Relaxed structures: NiCo2S4

One point defect at a time was put into NiCo2S4: S-on-Co antisite; S-on-Ni antisite; Co interstitial. The perfect cell has 28 atoms. Its lattice was held, and the atoms relaxed.

NiCo2S4 (I41/amd), relaxed in PBEsol (VASP):
{"group": "I4_1/amd", "origin": 2, "cell": {"a": 6.503, "c": 9.196}, "sites": [["Co", "8c", 0, 0, 0], ["Ni", "4b", 0, 0.25, 0.375], ["S", "16h", 0, 0.0181, 0.7592]]}

A neutral S-on-Co antisite in NiCo2S4 (I41/amd), 28-atom cell, relaxed in PBEsol (VASP):
{"group": "P2/m", "cell": {"a": 6.503, "b": 6.503, "c": 9.196, "beta": 90.0}, "sites": [["Co", "1d", 0.5, 0, 0], ["Co", "1f", 0, 0.5, 0.5], ["Co", "1h", 0.5, 0.5, 0.5], ["Co", "4o", 0.2493, 0.2492, 0.7493], ["Ni", "2m", 0.2517, 0, 0.3763], ["Ni", "2n", 0.2495, 0.5, 0.1277], ["S", "1a", 0, 0, 0], ["S", "2m", 0.0212, 0, 0.7502], ["S", "2m", 0.4822, 0, 0.7587], ["S", "2n", 0.0197, 0.5, 0.7386], ["S", "2n", 0.4808, 0.5, 0.7392], ["S", "4o", 0.2506, 0.2686, 0.5095], ["S", "4o", 0.2598, 0.2389, 0.989]]}

A neutral S-on-Ni antisite in NiCo2S4 (I41/amd), 28-atom cell, relaxed in PBEsol (VASP):
28
Lattice="0 4.598 -4.598 0 4.598 4.598 9.196 0 0" pbc="T T T"
Ni 0.021 4.615 -4.571
S 3.684 5.564 -3.623
S 5.694 3.547 -3.502
Co 3.482 3.44 -3.418
Co 5.819 5.773 -3.415
S 1.25 3.383 -3.326
S 7.981 5.84 -3.347
S 1.937 6.58 -2.607
Ni 6.888 2.312 -2.277
S 1.249 1.262 -1.205
S 3.34 3.373 -1.216
S 5.796 5.85 -1.194
S 7.992 7.989 -1.197
Co 3.482 1.171 -1.149
Co 1.103 3.447 -1.141
Co 7.972 5.769 -1.131
Co 5.811 8.077 -1.11
S 5.694 1.087 -1.042
S 8.072 3.543 -1.046
S 3.641 8.202 -0.985
S 0.916 5.594 -0.92
Ni 4.578 4.608 0.019
S 0.916 3.668 1.005
S 8.101 5.687 1.098
Co 7.972 3.458 1.18
Co 1.154 5.814 1.226
S 5.796 3.396 1.261
S 3.372 5.85 1.26

A neutral Co interstitial in NiCo2S4 (I41/amd), 28-atom cell, relaxed in PBEsol (VASP):
29
Lattice="0 4.598 -4.598 0 4.598 4.598 9.196 0 0" pbc="T T T"
S 3.558 5.641 -3.537
S 3.448 3.321 -1.264
S 5.853 5.805 -1.281
Co 1.211 3.426 -1.173
Co 8.09 5.722 -1.198
S 8.185 3.531 -1.069
S 1.106 5.625 -1.099
Ni 4.656 4.561 -0.039
Ni 9.052 9.158 -0.036
S 1.105 3.498 1.027
S 8.186 5.595 0.994
Co 5.78 1.066 1.059
Co 8.09 3.402 1.123
Co 1.213 5.697 1.101
S 5.829 8.069 1.054
S 7.929 1.217 1.216
S 5.853 3.321 1.205
S 3.449 5.79 1.197
S 1.092 7.894 1.228
Co 3.723 7.941 1.184
Ni 2.326 2.263 2.262
Ni 7.066 6.864 2.259
S 7.929 3.308 3.308
S 1.086 5.828 3.297
Co 3.741 5.769 3.343
S 3.556 3.476 3.471
Co 5.78 3.464 3.46
S 5.841 5.655 3.468
Co 2.142 4.566 4.561
